Relaxed structures: HfW3Al2C2

In HfW3Al2C2, one Al atom in 8 (next to 6 Al and 6 W) was replaced by Fe or Hg. All runs used one cell of 32 atoms, in which the atoms and the lattice relaxed.

Fe substituting for Al (next to 6 Al and 6 W) in HfW3Al2C2 (P3m1), 1 in 8, spin-polarized, relaxed in LDA (VASP):
{"group": "P3m1", "cell": {"a": 6.052, "c": 13.569}, "sites": [["Al", "1a", 0, 0, 0.2397], ["Al", "3d", 0.0008, 0.5004, 0.2395], ["Al", "3d", 0.166, 0.332, 0.7531], ["C", "1b", "1/3", "2/3", 0.5116], ["C", "1b", "1/3", "2/3", 0.9945], ["C", "3d", 0.3331, 0.1665, 0.9963], ["C", "3d", 0.3341, 0.1671, 0.51], ["Fe", "1c", "2/3", "1/3", 0.7544], ["Hf", "1c", "2/3", "1/3", 0.4122], ["Hf", "3d", 0.1669, 0.3338, 0.4128], ["W", "1a", 0, 0, 0.5953], ["W", "1a", 0, 0, 0.9093], ["W", "1c", "2/3", "1/3", 0.0839], ["W", "3d", 0.1676, 0.3351, 0.0833], ["W", "3d", 0.5017, 0.0034, 0.9083], ["W", "3d", 0.5022, 0.0045, 0.5964]]}

Hg substituting for Al (next to 6 Al and 6 W) in HfW3Al2C2 (P3m1), 1 in 8, relaxed in LDA (VASP):
{"group": "P3m1", "cell": {"a": 6.088, "c": 13.648}, "sites": [["Al", "1a", 0, 0, 0.2395], ["Al", "3d", 0.1679, 0.3358, 0.7538], ["Al", "3d", 0.5002, 0.0005, 0.2394], ["C", "1b", "1/3", "2/3", 0.5059], ["C", "1b", "1/3", "2/3", 0.9993], ["C", "3d", 0.332, 0.166, 0.9986], ["C", "3d", 0.3334, 0.1667, 0.5079], ["Hf", "1c", "2/3", "1/3", 0.4116], ["Hf", "3d", 0.1663, 0.3325, 0.4109], ["Hg", "1c", "2/3", "1/3", 0.7517], ["W", "1a", 0, 0, 0.5941], ["W", "1a", 0, 0, 0.9101], ["W", "1c", "2/3", "1/3", 0.0851], ["W", "3d", 0.0028, 0.5014, 0.914], ["W", "3d", 0.004, 0.502, 0.5911], ["W", "3d", 0.1663, 0.3327, 0.0852]]}
